Relaxed structures: HfTiTa2Ge2

Films of HfTiTa2Ge2 with (100) faces were cut to different thicknesses. Each has the bulk's composition, and bare surfaces. The in-plane lattice was held at the bulk's, and all atoms relaxed.

The (100) surface of HfTiTa2Ge2 (I4mm), 3.8 Å film, relaxed in r2SCAN:
12
Lattice="3.827 0 0 0 14.4735 0 0 0 14.9002" pbc="T T F"
Ge 1.913 9.954 6.417
Ge 1.913 13.92 6.409
Ta 0 11.878 6.466
Ta 0 4.801 6.554
Hf 1.913 7.142 6.632
Ti 1.913 2.133 6.977
Ti 0 9.37 7.923
Ta 1.913 12.038 8.346
Hf 0 14.379 8.268
Ta 1.913 4.642 8.435
Ge 0 2.718 8.483
Ge 0 6.683 8.491

The (100) surface of HfTiTa2Ge2 (I4mm), 3.8 Å film, relaxed in PBEsol:
12
Lattice="3.7992 0 0 0 14.402 0 0 0 14.9002" pbc="T T F"
Ge 1.9 9.899 6.358
Ta 0 11.824 6.404
Ge 1.9 13.853 6.358
Ta 0 4.757 6.608
Hf 1.9 7.093 6.687
Ti 1.9 2.157 6.999
Ti 0 9.358 7.901
Hf 0 14.294 8.213
Ta 1.9 11.958 8.293
Ge 0 2.698 8.542
Ta 1.9 4.623 8.497
Ge 0 6.652 8.542

The (100) surface of HfTiTa2Ge2 (I4mm), 5.7 Å film, relaxed in r2SCAN:
18
Lattice="3.827 0 0 0 14.4735 0 0 0 16.8004" pbc="T T F"
Ge 1.913 13.91 6.423
Ta 0 4.724 6.453
Ge 1.913 9.924 6.498
Ta 0 11.913 6.458
Hf 1.913 7.137 6.577
Ti 1.913 2.162 6.819
Hf 0 0.033 8.4
Ge 0 2.75 8.4
Ta 1.913 4.699 8.4
Ge 0 6.702 8.4
Ti 0 9.37 8.4
Ta 1.913 11.919 8.4
Ti 1.913 2.162 9.981
Hf 1.913 7.137 10.224
Ta 0 4.724 10.348
Ge 1.913 9.924 10.303
Ta 0 11.913 10.342
Ge 1.913 13.91 10.377

The (100) surface of HfTiTa2Ge2 (I4mm), 5.7 Å film, relaxed in PBEsol:
18
Lattice="3.7992 0 0 0 14.402 0 0 0 16.8004" pbc="T T F"
Ge 1.9 13.848 6.429
Ta 0 4.703 6.478
Ge 1.9 9.868 6.506
Ta 0 11.853 6.477
Hf 1.9 7.109 6.599
Ti 1.9 2.146 6.836
Hf 0 0.036 8.4
Ge 0 2.735 8.4
Ta 1.9 4.677 8.4
Ge 0 6.674 8.4
Ti 0 9.315 8.4
Ta 1.9 11.858 8.4
Ti 1.9 2.146 9.964
Hf 1.9 7.109 10.201
Ta 0 4.703 10.323
Ge 1.9 9.868 10.295
Ta 0 11.853 10.324
Ge 1.9 13.848 10.372

The (100) surface of HfTiTa2Ge2 (I4mm), 7.6 Å film, relaxed in r2SCAN:
24
Lattice="3.827 0 0 0 14.4735 0 0 0 18.7005" pbc="T T F"
Ta 0 11.91 6.323
Ge 1.913 13.93 6.301
Ge 1.913 9.904 6.411
Ta 0 4.685 6.53
Hf 1.913 7.131 6.627
Ti 1.913 2.205 6.833
Ta 1.913 11.93 8.23
Hf 0 0.011 8.285
Ti 0 9.391 8.34
Ge 0 2.715 8.535
Ta 1.913 4.68 8.456
Ge 0 6.695 8.496
Ge 1.913 9.952 10.165
Ta 0 11.917 10.245
Ge 1.913 13.931 10.204
Ti 1.913 2.154 10.36
Hf 1.913 7.248 10.416
Ta 0 4.693 10.471
Ti 0 9.441 11.868
Hf 0 14.367 12.073
Ta 1.913 11.922 12.171
Ge 0 2.667 12.289
Ta 1.913 4.673 12.377
Ge 0 6.693 12.4

The (100) surface of HfTiTa2Ge2 (I4mm), 7.6 Å film, relaxed in PBEsol:
24
Lattice="3.7992 0 0 0 14.402 0 0 0 18.7005" pbc="T T F"
Ta 0 11.848 6.315
Ge 1.9 13.866 6.291
Ge 1.9 9.85 6.407
Ta 0 4.671 6.582
Hf 1.9 7.096 6.675
Ti 1.9 2.191 6.891
Ta 1.9 11.872 8.214
Hf 0 0.015 8.269
Ti 0 9.334 8.321
Ta 1.9 4.658 8.487
Ge 0 6.664 8.53
Ge 0 2.701 8.575
Ge 1.9 9.902 10.125
Ta 0 11.859 10.214
Ge 1.9 13.865 10.171
Ti 1.9 2.133 10.38
Hf 1.9 7.216 10.432
Ta 0 4.671 10.486
Ti 0 9.392 11.809
Hf 0 14.297 12.026
Ta 1.9 11.872 12.119
Ge 0 2.649 12.294
Ta 1.9 4.647 12.386
Ge 0 6.665 12.41
